Relaxed structures from a DFT study of interstitial Zn in SiO2 (P3221)

They can include metastable forms and reference structures, such as a clean host or a free molecule. Learned potentials proposed many of the starting structures, and made any amorphous part.

A periodic cell (O48Si24Zn, charge +2), relaxed in r2SCAN:
73
Lattice="-4.9196 -8.521 0 -9.8392 0 0 0 0 -10.8317" pbc="T T T"
Zn -4.885 -8.43 -10.768
Si -8.553 -6.26 -10.823
O -7.102 -5.95 -10.175
O -9.641 -1.788 -10.191
O -4.649 -1.792 -10.183
O -11.965 -5.905 -10.15
O -4.672 -6.716 -9.78
O -9.547 -6.76 -9.657
O -2.243 -2.629 -9.667
O -7.144 -2.51 -9.729
Si -10.986 -6.511 -8.984
Si -6.138 -6.437 -8.99
Si -8.553 -2.311 -9.004
Si -3.682 -2.285 -8.993
O -6.543 -7.916 -8.479
O -11.603 -7.896 -8.444
O -9.103 -3.682 -8.408
O -4.21 -3.646 -8.333
O -8.537 -1.116 -7.931
O -3.522 -1.124 -7.897
O -10.923 -5.442 -7.786
O -6.027 -5.396 -7.8
Si -7.496 -8.504 -7.27
Si -12.521 -8.493 -7.249
Si -9.997 -4.272 -7.176
Si -5.12 -4.229 -7.13
O -13.476 -7.338 -6.651
O -8.396 -7.305 -6.687
O -10.909 -3.092 -6.581
O -6.071 -3.083 -6.53
O -6.677 -0.578 -6.08
O -1.648 -0.579 -6.101
O -9.024 -4.853 -6.028
O -4.188 -4.855 -5.98
Si -8.495 -6.265 -5.449
Si -3.634 -6.267 -5.431
Si -1.152 -1.961 -5.43
Si -6.114 -1.926 -5.395
O -11.973 -6.072 -4.872
O -7.047 -6.067 -4.769
O -9.546 -1.703 -4.763
O -4.638 -1.656 -4.798
O -9.509 -6.836 -4.319
O -2.177 -2.452 -4.283
O -4.573 -6.803 -4.222
O -7.077 -2.386 -4.179
Si -10.974 -6.563 -3.713
Si -3.646 -2.244 -3.668
Si -6.045 -6.563 -3.611
Si -8.565 -2.215 -3.594
O -4.211 -3.636 -3.081
O -11.546 -7.911 -3.017
O -9.076 -3.613 -2.98
O -6.555 -7.948 -2.931
O -10.913 -5.466 -2.527
O -5.986 -5.466 -2.417
O -3.554 -1.202 -2.416
O -8.541 -1.111 -2.376
Si -9.995 -4.327 -1.876
Si -5.097 -4.238 -1.883
Si -7.484 -0.018 -1.84
Si -2.638 -0.034 -1.833
O -11.007 -3.249 -1.199
O -6.031 -3.122 -1.197
O -8.422 -7.431 -1.098
O -13.38 -7.418 -1.038
O -9.08 -4.912 -0.685
O -4.07 -4.786 -0.728
O -1.634 -0.707 -0.65
O -6.581 -0.613 -0.654
Si -3.532 -6.087 -0.014
Si -1.281 -2.213 -0.016
Si -6.09 -2.02 -0.023

A periodic cell (O48Si24Zn), relaxed in r2SCAN:
73
Lattice="-4.9196 -8.521 0 -9.8392 0 0 0 0 -10.8317" pbc="T T T"
Zn -14.656 -8.407 -10.781
Si -8.474 -6.298 -10.758
O -11.955 -6.065 -10.219
O -4.726 -1.708 -10.188
O -7.015 -6.02 -10.132
O -9.758 -1.942 -10.138
O -7.204 -2.488 -9.814
O -2.389 -2.775 -9.708
O -9.501 -6.761 -9.609
O -4.458 -6.109 -9.32
Si -11 -6.539 -9.031
Si -8.589 -2.334 -9.033
Si -3.76 -2.249 -9.016
Si -5.987 -6.329 -8.913
O -11.526 -7.928 -8.388
O -6.306 -7.866 -8.43
O -9.033 -3.713 -8.359
O -4.432 -3.428 -8.186
O -3.392 -1.03 -8.04
O -8.517 -1.149 -7.941
O -10.934 -5.436 -7.837
O -6.253 -5.324 -7.674
Si -7.355 -8.471 -7.343
Si -7.576 -0.013 -7.255
Si -9.994 -4.303 -7.192
Si -5.244 -4.227 -7.052
O -8.271 -7.273 -6.79
O -13.44 -7.409 -6.595
O -10.9 -3.116 -6.584
O -6.219 -3.204 -6.291
O -6.653 -0.639 -6.09
O -1.637 -0.614 -6.105
O -9.053 -4.883 -6.018
O -4.183 -4.9 -6.034
Si -8.452 -6.296 -5.526
Si -3.632 -6.291 -5.426
Si -10.982 -1.99 -5.427
Si -6.142 -1.942 -5.299
O -11.986 -6.073 -4.827
O -4.617 -1.745 -4.815
O -7.067 -6.083 -4.741
O -9.541 -1.744 -4.748
O -9.503 -6.986 -4.525
O -2.164 -2.478 -4.275
O -4.611 -6.814 -4.25
O -7.074 -2.273 -4.032
Si -10.89 -6.65 -3.787
Si -6.054 -6.563 -3.58
Si -3.637 -2.279 -3.65
Si -8.579 -2.097 -3.499
O -11.351 -8.066 -3.166
O -4.152 -3.66 -3.01
O -6.554 -7.947 -2.89
O -9.031 -3.471 -2.808
O -10.626 -5.541 -2.652
O -6.015 -5.415 -2.452
O -3.591 -1.158 -2.479
O -8.596 -0.885 -2.414
Si -12.357 -8.35 -1.932
Si -9.922 -4.376 -1.828
Si -5.072 -4.266 -1.812
Si -2.628 -0.077 -1.8
O -12.951 -6.924 -1.522
O -6.01 -3.075 -1.235
O -11.05 -3.428 -1.148
O -8.392 -7.47 -1.043
O -1.726 -0.881 -0.674
O -6.644 -0.56 -0.715
O -8.987 -4.947 -0.645
O -4.184 -4.856 -0.625
Si -6.143 -1.957 -0.087
Si -3.638 -6.293 -0.001
Si -1.357 -2.334 -0.003

A periodic cell (O48Si24Zn, charge -2), relaxed in r2SCAN:
73
Lattice="-4.9196 -8.521 0 -9.8392 0 0 0 0 -10.8317" pbc="T T T"
Si -8.54 -6.276 -10.772
Si -3.718 -6.384 -10.742
O -9.474 -2.624 -10.638
O -4.622 -1.77 -10.265
O -12.025 -6.06 -10.12
O -7.141 -5.798 -10.12
Zn -14.249 -8.513 -9.92
O -2.207 -2.695 -9.749
O -7.101 -2.452 -9.737
O -9.546 -6.75 -9.61
O -4.566 -5.855 -9.238
Si -3.611 -2.225 -9.101
Si -8.633 -2.124 -9.119
Si -11.03 -6.533 -8.974
Si -6.099 -6.087 -8.909
O -6.364 -7.634 -8.405
O -9.145 -3.579 -8.426
O -11.49 -7.937 -8.304
O -4.245 -3.365 -8.18
O -3.328 -0.95 -8.153
O -10.907 -5.428 -7.789
O -6.365 -5.06 -7.674
O -8.057 -1.547 -7.553
Si -7.357 -8.399 -7.377
Si -9.97 -4.224 -7.242
Si -5.145 -4.149 -7.107
Si -7.432 -0.151 -7.14
O -8.331 -7.276 -6.769
O -13.475 -7.614 -6.606
O -10.924 -3.124 -6.525
O -4.161 -5.043 -6.187
O -5.873 -3.068 -6.189
O -1.633 -0.585 -6.161
O -9.008 -4.828 -6.067
O -6.418 -0.462 -5.899
Si -13.498 -6.416 -5.528
Si -8.464 -6.245 -5.542
Si -1.136 -1.946 -5.438
Si -6.016 -1.844 -5.181
O -12.005 -6.21 -4.966
O -7.054 -6.092 -4.782
O -9.552 -1.669 -4.741
O -9.488 -6.908 -4.498
O -4.579 -1.577 -4.516
O -4.623 -6.833 -4.296
O -2.147 -2.418 -4.269
O -7.094 -2.317 -4.082
Si -10.937 -6.662 -3.85
Si -6.051 -6.56 -3.606
Si -3.547 -2.256 -3.493
Si -8.583 -2.099 -3.517
O -11.333 -8.043 -3.127
O -4.092 -3.673 -2.972
O -6.545 -7.924 -2.886
O -9.092 -3.475 -2.865
O -10.827 -5.433 -2.842
O -6.008 -5.382 -2.519
O -8.55 -0.905 -2.437
O -3.4 -1.232 -2.262
Si -12.351 -8.369 -1.892
Si -10.079 -4.355 -1.935
Si -5.052 -4.286 -1.799
Si -2.432 -0.097 -1.665
O -12.987 -6.983 -1.465
O -11.283 -3.427 -1.364
O -5.994 -3.091 -1.242
O -8.244 -7.538 -0.903
O -9.187 -5.135 -0.851
O -6.572 -0.584 -0.728
O -4.216 -4.936 -0.628
O -1.442 -0.853 -0.628
Si -11.008 -2.401 -0.131
Si -6.109 -1.985 -0.059

A periodic cell (O48Si24Zn, charge -4), relaxed in r2SCAN:
73
Lattice="-4.9196 -8.521 0 -9.8392 0 0 0 0 -10.8317" pbc="T T T"
Si -11.022 -2.312 -10.674
Si -5.739 -1.873 -10.587
O -6.878 -5.593 -10.412
O -11.866 -6.022 -10.339
O -9.562 -1.956 -10.125
O -9.522 -5.483 -10.013
O -4.556 -6.413 -9.707
O -4.702 -3.031 -9.705
O -7.039 -2.425 -9.618
Zn -4.54 -0.027 -9.578
O -2.073 -2.853 -9.452
Si -10.729 -6.604 -9.207
Si -6.05 -6.221 -9.143
Si -8.466 -2.282 -8.968
Si -3.523 -2.786 -8.66
O -6.654 -7.576 -8.633
O -11.98 -7.581 -8.414
O -8.866 -3.603 -8.134
O -10.724 -5.543 -7.858
O -6.08 -5.202 -7.882
O -8.581 -1.102 -7.87
Si -2.853 -0.138 -7.84
O -3.665 -4.157 -7.731
O -3.6 -1.725 -7.423
Si -12.652 -8.397 -7.278
Si -9.857 -4.414 -7.158
Si -5.07 -4.347 -6.98
O -1.469 -0.734 -6.937
O -8.37 -7.693 -6.539
O -5.915 -3.045 -6.511
O -13.666 -7.453 -6.426
O -10.82 -3.347 -6.39
O -6.685 -0.513 -6.182
O -8.893 -5.108 -6.029
Si -1.237 -1.843 -5.835
O -4.661 -5.094 -5.598
Si -6.219 -1.87 -5.46
Si -8.524 -6.57 -5.441
Si -3.835 -6.42 -5.216
O -9.726 -1.41 -5.007
O -12.164 -6.099 -4.74
O -2.361 -1.956 -4.652
O -4.946 -1.529 -4.551
O -7.186 -6.393 -4.523
O -7.384 -2.406 -4.462
O -9.699 -6.976 -4.379
O -4.657 -7.018 -3.962
Si -8.838 -2.064 -3.845
Si -11.093 -6.654 -3.658
Si -3.647 -1.925 -3.704
Si -6.066 -6.483 -3.373
O -9.564 -3.42 -3.349
O -11.662 -7.975 -2.953
O -3.855 -3.371 -3.022
O -5.859 -5.042 -2.69
O -8.726 -1.078 -2.584
O -3.483 -0.796 -2.554
O -10.906 -5.506 -2.541
O -6.453 -7.604 -2.294
Si -9.971 -4.29 -2.051
Si -4.84 -4.041 -1.89
Si -7.689 -0.106 -1.777
Si -7.525 -8.491 -1.487
O -8.578 -4.888 -1.48
O -13.489 -7.455 -1.097
O -5.64 -2.899 -1.148
O -3.87 -4.916 -0.966
O -10.841 -3.393 -1.04
O -8.431 -7.416 -0.688
O -6.865 -0.873 -0.71
O -1.819 -0.988 -0.533
Si -8.362 -5.844 -0.164
Si -13.331 -6.205 -0.063

A periodic cell (O48Si24Zn, charge -3, atomic moments summing to 0.4 μB), relaxed in r2SCAN:
73
Lattice="-4.9196 -8.521 0 -9.8392 0 0 0 0 -10.8317" pbc="T T T"
Si -8.45 -6.375 -10.761
O -9.226 -2.682 -10.791
Si -13.581 -6.507 -10.643
O -4.526 -1.755 -10.307
O -11.972 -6.204 -10.19
O -7.049 -5.913 -10.118
Zn -9.6 -0.032 -9.939
O -2.112 -2.624 -9.735
O -9.477 -6.774 -9.584
O -6.984 -2.345 -9.636
Si -8.606 -2.031 -9.238
O -4.401 -5.823 -9.113
Si -3.511 -2.154 -9.117
Si -10.978 -6.542 -8.998
Si -5.96 -6.168 -8.925
O -9.111 -3.475 -8.476
O -11.39 -7.889 -8.204
O -4.156 -3.271 -8.166
O -3.294 -0.844 -8.189
O -6.26 -7.559 -8.103
O -10.896 -5.344 -7.903
O -6.322 -5.004 -7.813
O -8.217 -1.36 -7.628
Si -7.374 -8.361 -7.276
Si -9.966 -4.146 -7.336
Si -5.147 -4.091 -7.202
Si -7.463 -0.067 -7.132
O -8.408 -7.281 -6.672
O -13.431 -7.47 -6.58
O -10.958 -3.09 -6.598
O -5.996 -3.013 -6.371
O -4.222 -4.922 -6.149
O -9.035 -4.765 -6.14
O -1.752 -0.619 -6.038
O -6.531 -0.483 -5.849
Si -3.689 -6.29 -5.501
Si -8.522 -6.156 -5.529
Si -1.196 -2.004 -5.422
Si -6.096 -1.905 -5.242
O -12.06 -6.052 -4.881
O -7.101 -5.94 -4.799
O -9.603 -1.758 -4.729
O -4.636 -1.735 -4.592
O -9.551 -6.736 -4.439
O -4.687 -6.758 -4.311
O -2.194 -2.552 -4.27
O -7.135 -2.463 -4.141
Si -11.007 -6.57 -3.771
Si -6.126 -6.501 -3.635
Si -3.605 -2.343 -3.517
Si -8.607 -2.214 -3.531
O -11.404 -7.999 -3.149
O -6.71 -7.881 -3.041
O -4.121 -3.74 -2.917
O -9.132 -3.575 -2.871
O -10.926 -5.444 -2.656
O -6.051 -5.415 -2.458
O -8.495 -1.013 -2.481
O -3.5 -1.23 -2.366
Si -12.361 -8.446 -1.896
Si -10.065 -4.38 -1.801
Si -2.449 -0.153 -1.786
Si -5.051 -4.366 -1.721
O -13.126 -7.164 -1.391
O -11.199 -3.459 -1.152
O -5.977 -3.172 -1.142
O -1.308 -0.949 -1.016
O -8.199 -7.674 -0.855
O -9.075 -5.248 -0.872
O -6.477 -0.64 -0.812
O -4.21 -5.059 -0.586
Si -10.801 -2.253 -0.043
Si -6.035 -1.987 -0.032

A periodic cell (O48Si24Zn, charge -1, atomic moments summing to 0.6 μB), relaxed in r2SCAN:
73
Lattice="-4.9196 -8.521 0 -9.8392 0 0 0 0 -10.8317" pbc="T T T"
Si -8.55 -6.285 -10.799
Si -3.629 -6.28 -10.785
O -9.517 -2.515 -10.473
O -4.603 -1.73 -10.255
O -7.144 -5.83 -10.152
O -11.97 -6.03 -10.142
Zn -14.093 -8.514 -9.925
O -2.214 -2.67 -9.718
O -7.046 -2.478 -9.72
O -9.527 -6.786 -9.621
O -4.608 -5.987 -9.402
Si -8.545 -2.227 -9.08
Si -3.625 -2.222 -9.075
Si -10.993 -6.535 -8.976
Si -6.125 -6.154 -8.942
O -6.417 -7.677 -8.417
O -8.999 -3.655 -8.362
O -11.504 -7.926 -8.318
O -4.253 -3.437 -8.245
O -3.375 -0.985 -8.069
O -10.875 -5.421 -7.808
O -6.296 -5.121 -7.709
O -8.194 -1.444 -7.6
Si -7.386 -8.41 -7.34
Si -9.931 -4.246 -7.215
Si -5.156 -4.136 -7.113
Si -7.482 -0.082 -7.148
O -8.342 -7.28 -6.714
O -13.486 -7.505 -6.637
O -10.882 -3.095 -6.586
O -5.951 -3.017 -6.301
O -1.602 -0.572 -6.155
O -4.176 -4.959 -6.127
O -9.033 -4.848 -5.999
O -6.507 -0.459 -5.905
Si -13.495 -6.349 -5.507
Si -8.474 -6.261 -5.473
Si -10.955 -1.949 -5.46
Si -6.045 -1.842 -5.22
O -11.993 -6.165 -4.955
O -9.53 -1.696 -4.754
O -7.058 -6.075 -4.732
O -4.584 -1.58 -4.604
O -9.5 -6.911 -4.418
O -4.605 -6.812 -4.283
O -2.144 -2.435 -4.312
O -7.076 -2.346 -4.088
Si -10.967 -6.659 -3.813
Si -6.033 -6.56 -3.581
Si -3.554 -2.244 -3.561
Si -8.577 -2.16 -3.534
O -11.427 -8.041 -3.124
O -4.118 -3.657 -3.041
O -6.519 -7.938 -2.889
O -9.095 -3.551 -2.914
O -10.89 -5.478 -2.737
O -5.963 -5.414 -2.455
O -8.567 -1.004 -2.404
O -3.411 -1.232 -2.315
Si -12.404 -8.429 -1.887
Si -10.082 -4.366 -1.927
Si -5.013 -4.263 -1.825
Si -2.46 -0.094 -1.698
O -13.123 -7.074 -1.425
O -11.213 -3.37 -1.332
O -5.961 -3.093 -1.227
O -8.292 -7.515 -0.977
O -9.187 -5.073 -0.795
O -4.076 -4.854 -0.681
O -6.587 -0.587 -0.718
O -1.488 -0.817 -0.615
Si -11.036 -2.343 -0.096
Si -6.073 -1.977 -0.06

A periodic cell (O48Si24Zn, charge +1, atomic moments summing to 0.7 μB), relaxed in r2SCAN:
73
Lattice="-4.9196 -8.521 0 -9.8392 0 0 0 0 -10.8317" pbc="T T T"
Si -8.532 -6.278 -10.808
Zn -14.698 -8.519 -10.715
O -7.078 -5.94 -10.192
O -9.719 -2.095 -10.189
O -4.686 -1.773 -10.183
O -11.894 -5.806 -10.146
O -7.157 -2.525 -9.763
O -4.564 -6.431 -9.698
O -2.331 -2.775 -9.662
O -9.522 -6.758 -9.626
Si -10.974 -6.48 -8.983
Si -6.061 -6.378 -9.025
Si -8.575 -2.384 -9.033
Si -3.72 -2.28 -8.997
O -11.634 -7.858 -8.466
O -6.444 -7.873 -8.513
O -8.967 -3.745 -8.294
O -4.312 -3.556 -8.237
O -8.574 -1.127 -8.015
O -3.458 -1.068 -7.978
O -6.103 -5.377 -7.779
O -10.873 -5.454 -7.744
Si -12.57 -8.507 -7.314
Si -7.414 -8.473 -7.339
Si -9.936 -4.301 -7.118
Si -5.197 -4.238 -7.081
O -13.52 -7.376 -6.66
O -8.309 -7.284 -6.727
O -10.851 -3.105 -6.554
O -6.185 -3.157 -6.422
O -6.724 -0.613 -6.152
O -1.599 -0.581 -6.157
O -4.226 -4.895 -5.974
O -9.017 -4.886 -5.929
Si -8.459 -6.319 -5.441
Si -3.656 -6.308 -5.438
Si -6.174 -1.918 -5.385
Si -1.138 -1.947 -5.438
O -11.983 -6.125 -4.902
O -4.666 -1.652 -4.875
O -7.049 -6.124 -4.69
O -9.564 -1.669 -4.716
O -9.514 -6.972 -4.405
O -2.207 -2.417 -4.325
O -4.574 -6.845 -4.213
O -7.099 -2.292 -4.116
Si -10.952 -6.633 -3.771
Si -3.682 -2.205 -3.721
Si -6.02 -6.596 -3.541
Si -8.585 -2.128 -3.522
O -11.51 -7.965 -3.054
O -4.238 -3.597 -3.13
O -9.067 -3.531 -2.899
O -6.514 -7.97 -2.833
O -10.812 -5.503 -2.634
O -3.623 -1.134 -2.506
O -5.93 -5.457 -2.394
O -8.578 -0.996 -2.341
Si -9.994 -4.356 -1.882
Si -5.071 -4.191 -1.885
Si -12.415 -8.428 -1.817
Si -2.649 -0.087 -1.791
O -13.221 -7.155 -1.16
O -11.11 -3.385 -1.222
O -6.038 -3.072 -1.241
O -8.422 -7.465 -1.066
O -9.08 -4.949 -0.695
O -4.021 -4.647 -0.726
O -1.779 -0.893 -0.636
O -6.602 -0.564 -0.647
Si -3.481 -5.974 -0.018
Si -11.199 -2.358 -0.015
Si -6.12 -1.986 -0.049

A periodic cell (O48Si24Zn, charge +2), relaxed in r2SCAN:
73
Lattice="-4.9196 -8.521 0 -9.8392 0 0 0 0 -10.8317" pbc="T T T"
Si -13.397 -6.255 -10.811
Si -8.598 -6.339 -10.827
Si -11.009 -2.052 -10.795
O -7.09 -6.134 -10.293
O -9.526 -1.742 -10.243
O -11.98 -5.956 -10.082
O -4.554 -1.977 -10.125
O -4.593 -6.758 -9.675
O -7.04 -2.475 -9.747
O -2.06 -2.624 -9.55
O -9.511 -6.728 -9.532
Si -6.085 -6.565 -9.114
Si -8.492 -2.244 -9.124
Si -10.988 -6.514 -8.954
Si -3.526 -2.331 -8.956
O -8.998 -3.66 -8.503
O -6.554 -7.914 -8.375
O -11.555 -7.837 -8.259
O -3.927 -3.701 -8.075
O -6.08 -5.361 -8.007
O -8.444 -1.209 -7.887
O -3.499 -1.171 -7.843
O -10.906 -5.347 -7.741
Si -9.744 -4.264 -7.254
Si -5.21 -4.309 -7.213
Si -7.57 -0.066 -7.181
Si -2.558 -0.02 -7.218
Zn -12.328 -4.42 -6.562
O -6.079 -3.147 -6.574
O -13.529 -7.531 -6.517
O -8.413 -7.424 -6.54
O -10.793 -3.201 -6.492
O -8.797 -4.875 -6.137
O -1.592 -0.659 -6.08
O -4.28 -5.056 -6.03
O -6.637 -0.657 -6.01
Si -8.459 -6.286 -5.405
Si -6.094 -2.034 -5.378
Si -3.769 -6.485 -5.316
Si -10.918 -1.972 -5.337
O -12.1 -6.004 -4.873
O -4.6 -1.841 -4.809
O -7.033 -6.105 -4.691
O -9.49 -1.75 -4.677
O -9.608 -6.653 -4.347
O -2.182 -2.61 -4.341
O -7.052 -2.565 -4.201
O -4.655 -6.942 -4.092
Si -11.049 -6.492 -3.664
Si -3.634 -2.369 -3.621
Si -6.128 -6.639 -3.463
Si -8.485 -2.301 -3.513
O -11.558 -7.891 -3.062
O -4.149 -3.791 -3.058
O -6.714 -8.006 -2.871
O -9.066 -3.681 -2.932
O -11.032 -5.361 -2.525
O -3.581 -1.305 -2.416
O -6.006 -5.514 -2.327
O -8.375 -1.194 -2.349
Si -10.05 -4.294 -1.805
Si -5.042 -4.329 -1.809
Si -7.425 -0.014 -1.791
Si -2.739 -0.116 -1.719
O -10.966 -3.139 -1.153
O -5.946 -3.133 -1.224
O -8.645 -7.515 -1.107
O -13.248 -7.397 -1.1
O -9.161 -4.984 -0.652
O -6.386 -0.603 -0.689
O -4.073 -4.879 -0.637
O -1.829 -0.693 -0.519
Si -5.983 -2.032 -0.051

A periodic cell (O48Si24Zn, charge +2), relaxed in r2SCAN:
73
Lattice="-4.9196 -8.521 0 -9.8392 0 0 0 0 -10.8317" pbc="T T T"
Si -1.199 -1.942 -10.821
O -7.174 -6.198 -10.182
O -12.037 -6.039 -10.208
O -4.661 -1.688 -10.182
O -9.64 -1.536 -10.101
O -9.629 -6.952 -9.76
Zn -7.509 -4.301 -9.811
O -4.632 -6.829 -9.669
O -2.206 -2.469 -9.683
O -7.188 -2.374 -9.712
Si -11.042 -6.567 -9.06
Si -6.06 -6.644 -9.002
Si -3.651 -2.221 -9.024
Si -8.647 -2.026 -8.963
O -8.99 -3.58 -8.494
O -11.59 -7.897 -8.353
O -4.202 -3.611 -8.423
O -6.544 -7.948 -8.248
O -6.152 -5.257 -8.118
O -10.822 -5.389 -7.984
O -3.587 -1.118 -7.855
O -8.529 -1.064 -7.72
Si -9.961 -4.236 -7.285
Si -5.172 -4.203 -7.279
Si -12.462 -8.444 -7.109
Si -2.655 -0.026 -7.129
O -10.887 -3.062 -6.709
O -6.147 -3.067 -6.689
O -8.488 -7.35 -6.571
O -13.375 -7.285 -6.495
O -4.317 -4.871 -6.102
O -8.998 -4.822 -6.148
O -6.596 -0.573 -5.991
O -1.775 -0.675 -5.949
Si -8.552 -6.205 -5.431
Si -3.666 -6.15 -5.354
Si -11.033 -2.082 -5.414
Si -6.115 -2.013 -5.443
O -4.615 -1.888 -4.875
O -7.096 -5.978 -4.782
O -12.063 -5.804 -4.714
O -9.588 -1.87 -4.744
O -9.607 -6.646 -4.301
O -2.198 -2.72 -4.313
O -7.081 -2.53 -4.26
O -4.637 -6.666 -4.179
Si -3.652 -2.398 -3.688
Si -6.131 -6.511 -3.602
Si -11.045 -6.428 -3.613
Si -8.537 -2.309 -3.606
O -6.636 -7.945 -3.063
O -11.611 -7.836 -3.063
O -4.277 -3.702 -2.967
O -8.981 -3.696 -2.897
O -3.547 -1.261 -2.543
O -8.486 -1.165 -2.464
O -6.144 -5.455 -2.363
O -10.876 -5.442 -2.326
Si -12.503 -8.487 -1.892
Si -2.648 -0.085 -1.939
Si -5.17 -4.311 -1.78
Si -9.933 -4.28 -1.746
O -8.563 -7.475 -1.321
O -13.447 -7.385 -1.193
O -10.795 -3.123 -1.052
O -6.117 -3.204 -1.015
O -6.586 -0.555 -0.74
O -1.755 -0.617 -0.703
O -4.229 -4.901 -0.604
O -8.965 -4.932 -0.538
Si -8.648 -6.49 -0.093
Si -6.075 -1.892 -0.055
Si -3.651 -6.285 -0.02

A periodic cell (O48Si24Zn, charge +1, atomic moments summing to 0.7 μB), relaxed in r2SCAN:
73
Lattice="-4.9196 -8.521 0 -9.8392 0 0 0 0 -10.8317" pbc="T T T"
Si -3.81 -6.485 -10.804
Si -6.024 -1.993 -10.78
Si -10.794 -1.781 -10.772
O -12.177 -5.984 -10.293
O -4.523 -1.779 -10.224
O -7.115 -6.126 -10.113
O -9.391 -1.491 -10.071
O -9.676 -6.663 -9.772
O -2.015 -2.364 -9.673
O -6.997 -2.4 -9.558
O -4.692 -6.889 -9.54
Si -11.114 -6.419 -9.107
Si -3.52 -2.241 -9.041
Si -6.136 -6.533 -8.902
Si -8.453 -2.146 -8.915
O -3.991 -3.681 -8.469
O -11.616 -7.777 -8.411
O -9.087 -3.535 -8.4
O -6.665 -7.845 -8.155
O -11.045 -5.235 -8.02
O -5.995 -5.295 -7.887
O -3.554 -1.172 -7.843
O -8.394 -1.109 -7.684
Si -10.075 -4.171 -7.288
Si -4.998 -4.178 -7.29
Si -12.412 -8.406 -7.149
Si -2.741 -0.003 -7.086
O -5.856 -2.925 -6.751
O -10.993 -3.034 -6.606
O -8.716 -7.441 -6.523
O -13.345 -7.284 -6.473
O -9.187 -4.88 -6.144
O -4.149 -4.776 -6.053
O -6.458 -0.452 -6.042
O -1.861 -0.616 -5.881
Si -5.992 -1.903 -5.511
Si -8.675 -6.235 -5.444
Si -3.645 -6.136 -5.351
Si -1.23 -2.007 -5.36
O -7.151 -6.063 -4.947
O -9.596 -1.738 -4.762
O -4.59 -1.746 -4.729
O -12.068 -5.84 -4.635
O -7.072 -2.504 -4.475
O -9.593 -6.58 -4.156
O -4.691 -6.632 -4.223
O -2.174 -2.63 -4.189
Si -6.212 -6.496 -3.714
Si -8.472 -2.258 -3.736
Si -3.634 -2.318 -3.568
Si -11.044 -6.344 -3.502
O -8.933 -3.665 -3.083
O -6.689 -7.882 -3.043
O -4.25 -3.689 -2.918
O -11.559 -7.704 -2.83
O -6.316 -5.327 -2.587
O -8.306 -1.204 -2.534
O -3.492 -1.232 -2.377
O -10.933 -5.195 -2.324
Si -5.312 -4.326 -1.855
Si -9.759 -4.175 -1.82
Si -7.495 -0.046 -1.78
Si -2.607 0 -1.823
O -8.496 -7.426 -1.15
O -6.08 -3.172 -1.061
O -10.555 -2.95 -1.079
O -13.52 -7.65 -1.048
O -4.435 -5.198 -0.767
Zn -2.649 -3.958 -0.81
O -8.853 -4.866 -0.704
O -6.501 -0.631 -0.655
O -1.566 -0.501 -0.68
Si -8.534 -6.287 -0.01

A periodic cell (O48Si24Zn, charge +1, atomic moments summing to 0.7 μB), relaxed in r2SCAN:
73
Lattice="-4.9196 -8.521 0 -9.8392 0 0 0 0 -10.8317" pbc="T T T"
Si -10.933 -2.073 -10.796
Si -3.582 -6.14 -10.741
O -4.55 -1.967 -10.37
O -7.021 -5.981 -10.227
O -11.95 -5.788 -10.181
O -9.493 -1.831 -10.123
O -9.508 -6.679 -9.766
O -2.098 -2.69 -9.687
O -7.005 -2.51 -9.652
O -4.563 -6.54 -9.524
Si -10.943 -6.423 -9.085
Si -3.577 -2.349 -9.143
Si -6.075 -6.399 -8.987
Si -8.45 -2.279 -8.977
O -11.568 -7.818 -8.573
O -6.554 -7.804 -8.358
O -8.913 -3.654 -8.27
O -4.13 -3.636 -8.345
O -3.54 -1.106 -8.117
O -10.789 -5.439 -7.809
O -6.145 -5.253 -7.833
O -8.384 -1.125 -7.844
Si -2.647 -0.02 -7.351
Si -12.429 -8.392 -7.34
Si -5.13 -4.165 -7.207
Si -9.872 -4.296 -7.148
O -8.583 -7.467 -6.694
O -13.385 -7.267 -6.697
O -5.994 -2.934 -6.557
O -10.809 -3.173 -6.488
O -1.812 -0.698 -6.154
O -6.465 -0.349 -6.187
O -8.943 -4.968 -5.965
O -4.291 -4.847 -6.001
Si -3.674 -6.24 -5.46
Si -6.039 -1.708 -5.474
Si -8.64 -6.484 -5.441
Si -1.24 -2.002 -5.418
O -12.085 -5.954 -4.778
O -7.186 -6.398 -4.688
O -9.706 -1.557 -4.699
O -4.642 -1.59 -4.705
Zn -6.928 -4.251 -4.561
O -7.198 -2.101 -4.37
O -9.696 -6.933 -4.335
O -4.637 -6.9 -4.331
O -2.254 -2.552 -4.29
Si -6.038 -6.786 -3.568
Si -11.083 -6.498 -3.636
Si -3.671 -2.264 -3.588
Si -8.645 -2.019 -3.601
O -4.292 -3.657 -3.053
O -8.958 -3.534 -3.084
O -6.47 -8.152 -2.871
O -11.654 -7.809 -2.911
O -10.832 -5.324 -2.564
O -5.999 -5.57 -2.481
O -3.53 -1.247 -2.345
O -8.575 -1.039 -2.344
Si -9.887 -4.207 -1.904
Si -5.137 -4.332 -1.847
Si -12.48 -8.476 -1.701
Si -2.581 -0.111 -1.708
O -8.385 -7.386 -1.201
O -6.148 -3.235 -1.224
O -10.801 -3.064 -1.236
O -13.362 -7.377 -0.941
O -8.931 -4.856 -0.785
O -4.143 -4.851 -0.698
O -6.541 -0.683 -0.691
O -1.708 -0.672 -0.477
Si -8.462 -6.227 -0.075
Si -6.067 -2.092 -0.068
